Relaxed structures: Ba3YHf2O9

One point defect at a time was put into Ba3YHf2O9: Ba vacancy (site 1 of 2); Ba vacancy (site 2 of 2); Hf vacancy. The perfect cell has 30 atoms. Its lattice was held, and the atoms relaxed.

Ba3YHf2O9 (P-3m1), relaxed in PBEsol:
{"group": "P-3m1", "cell": {"a": 5.983, "c": 7.344}, "sites": [["Ba", "1a", 0, 0, 0], ["Ba", "2d", "1/3", "2/3", 0.6655], ["Hf", "2d", "1/3", "2/3", 0.1626], ["O", "3e", 0, 0.5, 0], ["O", "6i", 0.1724, 0.3448, 0.3236], ["Y", "1b", 0, 0, 0.5]]}

Ba3YHf2O9 (P-3m1), relaxed in r2SCAN+rVV10:
{"group": "P-3m1", "cell": {"a": 5.998, "c": 7.362}, "sites": [["Ba", "1a", 0, 0, 0], ["Ba", "2d", "1/3", "2/3", 0.6652], ["Hf", "2d", "1/3", "2/3", 0.1623], ["O", "3e", 0, 0.5, 0], ["O", "6i", 0.1727, 0.3454, 0.3233], ["Y", "1b", 0, 0, 0.5]]}

A neutral Ba vacancy (site 1 of 2) in Ba3YHf2O9 (P-3m1), 30-atom cell, relaxed in r2SCAN:
{"group": "P-3m1", "cell": {"a": 6.018, "c": 14.772}, "sites": [["Ba", "1b", 0, 0, 0.5], ["Ba", "2d", "1/3", "2/3", 0.1605], ["Ba", "2d", "1/3", "2/3", 0.6687], ["Hf", "2d", "1/3", "2/3", 0.4177], ["Hf", "2d", "1/3", "2/3", 0.9221], ["O", "3e", 0, 0.5, 0], ["O", "3f", 0, 0.5, 0.5], ["O", "6i", 0.1715, 0.3429, 0.339], ["O", "6i", 0.1811, 0.3622, 0.8318], ["Y", "2c", 0, 0, 0.2452]]}

A neutral Ba vacancy (site 1 of 2) in Ba3YHf2O9 (P-3m1), 30-atom cell, relaxed in PBEsol:
{"group": "P-3m1", "cell": {"a": 5.983, "c": 14.688}, "sites": [["Ba", "1b", 0, 0, 0.5], ["Ba", "2d", "1/3", "2/3", 0.1603], ["Ba", "2d", "1/3", "2/3", 0.6696], ["Hf", "2d", "1/3", "2/3", 0.4178], ["Hf", "2d", "1/3", "2/3", 0.9223], ["O", "3e", 0, 0.5, 0], ["O", "3f", 0, 0.5, 0.5], ["O", "6i", 0.1708, 0.3415, 0.3391], ["O", "6i", 0.1816, 0.3631, 0.8305], ["Y", "2c", 0, 0, 0.2453]]}

A neutral Ba vacancy (site 1 of 2) in Ba3YHf2O9 (P-3m1), 30-atom cell, relaxed in r2SCAN+rVV10:
{"group": "P-3m1", "cell": {"a": 5.998, "c": 14.723}, "sites": [["Ba", "1b", 0, 0, 0.5], ["Ba", "2d", "1/3", "2/3", 0.1613], ["Ba", "2d", "1/3", "2/3", 0.6685], ["Hf", "2d", "1/3", "2/3", 0.4178], ["Hf", "2d", "1/3", "2/3", 0.9224], ["O", "3e", 0, 0.5, 0], ["O", "3f", 0, 0.5, 0.5], ["O", "6i", 0.1713, 0.3426, 0.3389], ["O", "6i", 0.1812, 0.3625, 0.8315], ["Y", "2c", 0, 0, 0.2452]]}

A neutral Ba vacancy (site 2 of 2) in Ba3YHf2O9 (P-3m1), 30-atom cell, relaxed in r2SCAN:
29
Lattice="6.0176 0 0 -3.0088 5.2114 0 0 0 14.7721" pbc="T T T"
Ba 0 0 0.105
Hf 3.009 1.737 1.196
O 1.564 0.903 2.36
O 4.454 0.903 2.36
O 3.009 3.406 2.36
Y 0 0 3.66
Ba 3.009 1.737 4.779
O 0 1.727 5.112
O -1.513 4.348 5.112
O 1.513 4.348 5.112
Hf 0 3.474 6.136
Ba 0 0 7.373
O -1.491 2.614 7.424
O 1.491 2.614 7.424
O 0 5.195 7.424
Hf 3.009 1.737 8.573
O 1.563 0.903 9.785
O 4.454 0.903 9.785
O 3.009 3.406 9.785
Ba 0 3.474 9.862
Y 0 0 11.096
Ba 3.009 1.737 12.313
O 0 1.823 12.367
O -1.43 4.3 12.367
O 1.43 4.3 12.367
Hf 0 3.474 13.647
O 3.009 0.064 14.665
O 1.56 2.573 14.665
O 4.457 2.573 14.665

A neutral Ba vacancy (site 2 of 2) in Ba3YHf2O9 (P-3m1), 30-atom cell, relaxed in PBEsol:
29
Lattice="5.9829 0 0 -2.9914 5.1813 0 0 0 14.6878" pbc="T T T"
Ba 0 0 0.113
Hf 2.991 1.727 1.192
O 1.55 0.895 2.349
O 4.433 0.895 2.349
O 2.991 3.392 2.349
Y 0 0 3.64
Ba 2.991 1.727 4.744
O 0 1.707 5.091
O -1.514 4.328 5.091
O 1.514 4.328 5.091
Hf 0 3.454 6.103
Ba 0 0 7.322
O -1.478 2.601 7.389
O 1.478 2.601 7.389
O 0 5.161 7.389
Hf 2.991 1.727 8.524
O 1.552 0.896 9.735
O 4.431 0.896 9.735
O 2.991 3.39 9.735
Ba 0 3.454 9.807
Y 0 0 11.032
Ba 2.991 1.727 12.251
O 0 1.813 12.284
O -1.421 4.275 12.284
O 1.421 4.275 12.284
Hf 0 3.454 13.567
O 2.991 0.07 14.57
O 1.556 2.556 14.57
O 4.427 2.556 14.57

A neutral Ba vacancy (site 2 of 2) in Ba3YHf2O9 (P-3m1), 30-atom cell, relaxed in r2SCAN+rVV10:
29
Lattice="5.998 0 0 -2.999 5.1944 0 0 0 14.7232" pbc="T T T"
Ba 0 0 0.096
Hf 2.999 1.731 1.192
O 1.557 0.899 2.353
O 4.441 0.899 2.353
O 2.999 3.396 2.353
Y 0 0 3.647
Ba 2.999 1.731 4.772
O 0 1.719 5.096
O -1.511 4.335 5.096
O 1.511 4.335 5.096
Hf 0 3.463 6.117
Ba 0 0 7.354
O -1.485 2.605 7.399
O 1.485 2.605 7.399
O 0 5.178 7.399
Hf 2.999 1.731 8.543
O 1.557 0.899 9.754
O 4.441 0.899 9.754
O 2.999 3.396 9.754
Ba 0 3.463 9.832
Y 0 0 11.059
Ba 2.999 1.731 12.267
O 0 1.817 12.324
O -1.426 4.286 12.324
O 1.426 4.286 12.324
Hf 0 3.463 13.604
O 2.999 0.066 14.615
O 1.556 2.564 14.615
O 4.442 2.564 14.615

A neutral Hf vacancy in Ba3YHf2O9 (P-3m1), 30-atom cell, relaxed in r2SCAN:
29
Lattice="6.0176 0 0 -3.0088 5.2114 0 0 0 14.7721" pbc="T T T"
Hf 3.009 1.737 1.185
O 1.552 0.896 2.337
O 4.466 0.896 2.337
O 3.009 3.42 2.337
Ba 0 3.474 2.749
Y 0 0 3.575
O 0 1.719 4.943
O -1.52 4.352 4.943
O 1.52 4.352 4.943
Ba 3.009 1.737 5.162
Ba 0 0 7.174
O 3.009 0.108 7.433
O 1.597 2.552 7.433
O 4.42 2.552 7.433
Hf 3.009 1.737 8.682
Ba 0 3.474 9.477
O 1.554 0.897 9.833
O 4.463 0.897 9.833
O 3.009 3.417 9.833
Y 0 0 11.102
Ba 3.009 1.737 12.311
O 0 1.779 12.433
O -1.468 4.322 12.433
O 1.468 4.322 12.433
Hf 0 3.474 13.576
Ba 0 0 14.757
O 3.009 0.016 14.751
O 1.519 2.598 14.751
O 4.499 2.598 14.751

A neutral Hf vacancy in Ba3YHf2O9 (P-3m1), 30-atom cell, relaxed in PBEsol:
29
Lattice="5.9829 0 0 -2.9914 5.1813 0 0 0 14.6878" pbc="T T T"
Hf 2.991 1.727 1.186
O 1.539 0.889 2.342
O 4.444 0.889 2.342
O 2.991 3.404 2.342
Ba 0 3.454 2.784
Y 0 0 3.583
O 0 1.715 4.934
O -1.506 4.324 4.934
O 1.506 4.324 4.934
Ba 2.991 1.727 5.141
Ba 0 0 7.124
O 2.991 0.097 7.362
O 1.58 2.542 7.362
O 4.403 2.542 7.362
Hf 2.991 1.727 8.608
Ba 0 3.454 9.363
O 1.542 0.89 9.76
O 4.441 0.89 9.76
O 2.991 3.401 9.76
Y 0 0 11.033
Ba 2.991 1.727 12.241
O 0 1.758 12.368
O -1.469 4.303 12.368
O 1.469 4.303 12.368
Hf 0 3.454 13.5
Ba 0 0 14.678
O 2.991 0.02 14.67
O 1.513 2.581 14.67
O 4.47 2.581 14.67

A neutral Hf vacancy in Ba3YHf2O9 (P-3m1), 30-atom cell, relaxed in r2SCAN+rVV10:
29
Lattice="5.998 0 0 -2.999 5.1944 0 0 0 14.7232" pbc="T T T"
Hf 2.999 1.731 1.186
O 1.546 0.893 2.346
O 4.452 0.893 2.346
O 2.999 3.409 2.346
Ba 0 3.463 2.726
Y 0 0 3.586
O 0 1.728 4.939
O -1.503 4.331 4.939
O 1.503 4.331 4.939
Ba 2.999 1.731 5.123
Ba 0 0 7.169
O 2.999 0.097 7.392
O 1.583 2.549 7.392
O 4.415 2.549 7.392
Hf 2.999 1.731 8.633
Ba 0 3.463 9.459
O 1.547 0.893 9.784
O 4.451 0.893 9.784
O 2.999 3.408 9.784
Y 0 0 11.062
Ba 2.999 1.731 12.268
O 0 1.773 12.386
O -1.463 4.308 12.386
O 1.463 4.308 12.386
Hf 0 3.463 13.532
Ba 0 0 14.713
O 2.999 0.015 14.71
O 1.512 2.59 14.71
O 4.486 2.59 14.71
